Crystal record: Ba2LuGaAu2Te6 (C2/m)

This crystal was modelled from BaScAuTe3 (Cmcm) by replacing 50% of the Sc by Lu in an ordered pattern, then replacing Sc by Ga.

The geometry is from PBEsol (our DFT code, 420 eV cutoff) under symmetry constraints. Single-point runs followed with the hybrid HSE06 (VASP). Values from the machine-learned potential PET-OMat-S follow a separate relaxation.

Computing times, on virtual CPUs of a shared AMD EPYC server
Method | k-points | One run
PBEsol (our DFT code) | 6×6×2 | 83 s on 1 CPU
r2SCAN (VASP) | 6×6×2 | not given
HSE06 (VASP) | 3×3×1 | not given
PET-OMat-S | n/a | under 1 s on 1 CPU
One run is the wall time to compute the 12-atom cell from scratch, at fixed geometry with those k-points, plus any analysis of its bands, orbitals and charges, which differs between methods.

A machine-learned potential finds that this structure, once disturbed, distorts and gains at least 24 meV per atom. Spin-orbit coupling is left out of the properties listed below, though the crystal holds Te.

The crystal is monoclinic (C2/m). Its primitive cell in POSCAR format:
Ba2LuGaAu2Te6
1.0
6.3654 4.1489 0.238
-7.5982 0.0053 -0.238
0.3414 0.1013 11.1277
Lu Ga Te Ba Au
1 1 6 2 2
Direct
0 0 0
0 0 0.5
0.0725 0.9275 0.2609
0.9275 0.0725 0.7391
0.6262 0.3738 0.5437
0.3738 0.6262 0.4563
0.3511 0.6489 0.0396
0.6489 0.3511 0.9604
0.7635 0.2365 0.2672
0.2365 0.7635 0.7328
0.4652 0.5348 0.2171
0.5348 0.4652 0.7829

Property | PBEsol | HSE06 | PET-OMat-S
Band gap (eV) | 0.00 | 0.25 | n/a
Formation energy (eV/atom) | −0.899 | n/a | −0.899
Volume per atom (Å³) | 29.23 | n/a | 31.39
Bulk modulus (GPa) | n/a | n/a | 33
Highest TO phonon at Γ (cm⁻¹) | 160 | n/a | 151

It has no band gap in PBEsol.

At 0 K, PBEsol finds no imaginary vibration at the zone centre, though PET-OMat-S finds a vibration that is very soft or unstable.